LiCa2LaTi4O12 (I4/mmm)

LiCa2LaTi4O12 was built from LiSr2LaTi4O12 (I4/mmm) by replacing Sr by Ca.

How was it computed?
LDA: plane-wave DFT (VASP), gave the structure
r2SCAN0: hybrid DFT (VASP), at the LDA geometry
SevenNet-l3i5: machine-learned potential, relaxed for itself

Computing times, on virtual CPUs of a shared server
Method | k-points | One run
LDA (VASP) | 4×4×4 | 4.1 min on 1 CPU
r2SCAN0 (VASP) | 2×2×2 | 5.7 min on 6 CPUs
SevenNet-l3i5 | n/a | 2 s on 1 CPU
One run is the wall time to compute the 20-atom cell from scratch, at fixed geometry with those k-points, plus any analysis of its bands, orbitals and charges, which differs between methods.

A machine-learned potential finds that this structure, once disturbed, distorts and gains at least 46 meV per atom.

Where are the atoms?
The crystal is tetragonal (I4/mmm). Its primitive cell in fractional coordinates:
a, b, c = 5.397, 5.397, 8.537 Å; α, β, γ = 108.43°, 71.57°, 90°
Li 0 0 0
O 0.1305 0.8695 0.2526
O 0.383 0.617 0.7474
O 0.617 0.383 0.2526
O 0.8695 0.1305 0.7474
O 0.75 0.75 0.5
O 0 0.5 0
O 0.25 0.25 0.5
O 0.5 0 0
O 0.1305 0.383 0.2526
O 0.383 0.1305 0.7474
O 0.617 0.8695 0.2526
O 0.8695 0.617 0.7474
Ti 0.8745 0.6255 0.251
Ti 0.1255 0.3745 0.749
Ti 0.3745 0.1255 0.251
Ti 0.6255 0.8745 0.749
Ca 0.2521 0.7479 0.4958
Ca 0.7479 0.2521 0.5042
La 0.5 0.5 0

What does the calculation predict?
Property | Method and value
Band gap (eV) | LDA gives 1.90, r2SCAN0 gives 4.61
Formation energy (eV/atom) | LDA gives −3.459, SevenNet-l3i5 gives −3.036
Volume per atom (Å³) | LDA gives 11.12, SevenNet-l3i5 gives 11.79
Highest TO phonon at Γ (cm⁻¹) | LDA gives 898, SevenNet-l3i5 gives 838

In LDA the valence edge is mainly O p; the conduction edge is mainly Ti d.

What is known of its stability?
At 0 K, LDA finds it unstable, with imaginary vibration at the zone centre (down to 199i cm⁻¹).